Relaxed structures: WMoSi4

Films of WMoSi4 with (100) faces were cut to different thicknesses. Each has the bulk's composition, and bare surfaces. Indices refer to the conventional cell of the ordered crystal (C2/m). On the tetragonal axes of the simpler crystal in which Mo and W aren't told apart, (100) is of the type {001}. The in-plane lattice was held at the bulk's, and all atoms relaxed.

The (100) surface of WMoSi4 (C2/m), 15.7 Å film, relaxed in PBEsol (VASP):
24
Lattice="6.3957 0 0 0 3.1981 0 0 0 27.3319" pbc="T T F"
Si 3.198 0 6.587
Si 6.394 0 6.587
W 1.598 1.599 7.832
Mo 4.797 1.599 7.819
Si 3.201 0 9.099
Si 6.392 0 9.098
Si 1.595 1.599 10.393
Si 4.8 1.599 10.395
W 3.198 0 11.708
Mo 6.394 0 11.707
Si 1.594 1.599 12.996
Si 4.801 1.599 12.998
Si 0.004 0 14.336
Si 3.193 0 14.334
Mo 1.599 1.599 15.625
W 4.796 1.599 15.624
Si 0.003 0 16.939
Si 3.194 0 16.937
Si 1.602 1.599 18.234
Si 4.793 1.599 18.233
W 0 0 19.499
Mo 3.197 0 19.513
Si 1.6 1.599 20.745
Si 4.796 1.599 20.745
